Tetragonal CdPbN2 from first principles

This crystal was modelled from CdGeN2 (I-42d) by replacing Ge by Pb.

r2SCAN: meta-GGA DFT (our DFT code), gave the structure
HSE06: hybrid DFT (our DFT code), relaxed for itself
PBEsol: plane-wave DFT (our DFT code), relaxed for itself
PET-MAD-S 1.6: machine-learned potential, relaxed for itself

Computing times, on virtual CPUs of a shared AMD EPYC server
Method | k-points | One run
r2SCAN (our DFT code) | 7×7×7 | 49 s on 1 CPU
r2SCAN (VASP) | 7×7×7 | not given
PBEsol (our DFT code) | 7×7×7 | 29 s on 1 CPU
LAK (VASP) | 7×7×7 | not given
r2SCAN-L (VASP) | 7×7×7 | not given
CAM-B3LYP (our DFT code) | 3×3×3 | 51 s on 1 CPU
HSE06 (our DFT code) | 3×3×3 | 42 s on 1 CPU
PET-MAD-S 1.6 | n/a | under 1 s on 1 CPU
One run is the wall time to compute the 8-atom cell from scratch, at fixed geometry with those k-points, plus any analysis of its bands, orbitals and charges, which differs between methods. Semilocal runs correct the energies, forces and stresses of CAM-B3LYP (our DFT code) and HSE06 (our DFT code) for a coarse k-mesh, and a single run's time leaves them out.

Property | r2SCAN | HSE06 | PBEsol | PET-MAD-S 1.6
Formation energy (eV/atom) | 0.569 | 0.742 | 0.603 | 0.559
Volume per atom (Å³) | 17.00 | 16.78 | 16.78 | 17.10
Bulk modulus (GPa) | n/a | n/a | 109 | 103
Shear modulus (GPa) | n/a | n/a | 37 | 37
Debye temperature from elasticity (K) | n/a | n/a | 270 | 271
Highest TO phonon at Γ (cm⁻¹) | 544 | n/a | 532 | 512

It has no band gap in r2SCAN. It has none in HSE06 either.

At 0 K, r2SCAN finds no imaginary vibration at the zone centre. In r2SCAN it is unstable against its elements.

The crystal is tetragonal, I-42d (No. 122), with a = 5.175 Å, c = 10.157 Å. Its sites are N 8d (1/4, 0.239, 0.3750); Pb 4b (0, 0, 1/2); Cd 4a (0, 0, 0). Cd has 4 N at 2.26 Å; Pb has 4 N at 2.19 Å.